Monoclinic InAl5 from first principles

This crystal was built from GaAl5 (C2/m; itself made from Al by substitution) by replacing Ga by In.

PBEsol: plane-wave DFT (VASP), gave the structure
SevenNet-0: machine-learned potential, relaxed for itself

Computing times, on virtual CPUs of a shared server
Method | k-points | One run
PBEsol (VASP) | 13×7×13 | 4 min on 1 CPU
SevenNet-0 | n/a | under 1 s on 1 CPU
One run is the wall time to compute the 6-atom cell from scratch, at fixed geometry with those k-points, plus any analysis of its bands, orbitals and charges, which differs between methods.

The density of states is a broadened average over interpolated bands, and can be 20% or more from the value at the Fermi level itself. In a related crystal, the density of states at E_F still moved on a denser k-mesh.

Monoclinic, C2/m (No. 12), with a = 12.277 Å, b = 2.968 Å, c = 6.069 Å, β = 104.4°
Al 4i (0.3314, 0, 0.149), 4i (0.3229, 0, 0.676), 2a (0, 0, 0)
In 2c (0, 0, 1/2)

At 0 K, SevenNet-0 finds no imaginary vibration in a supercell of 12 atoms. In PBEsol it is unstable against its elements.

Property | PBEsol | SevenNet-0
Formation energy (eV/atom) | 0.083 | 0.080
Volume per atom (Å³) | 17.85 | 18.68
Bulk modulus (GPa) | n/a | 50
Density of states at E_F (states/eV per atom) | 0.38 | n/a

It has no band gap in PBEsol, and the states at the Fermi level are mainly Al p and Al s.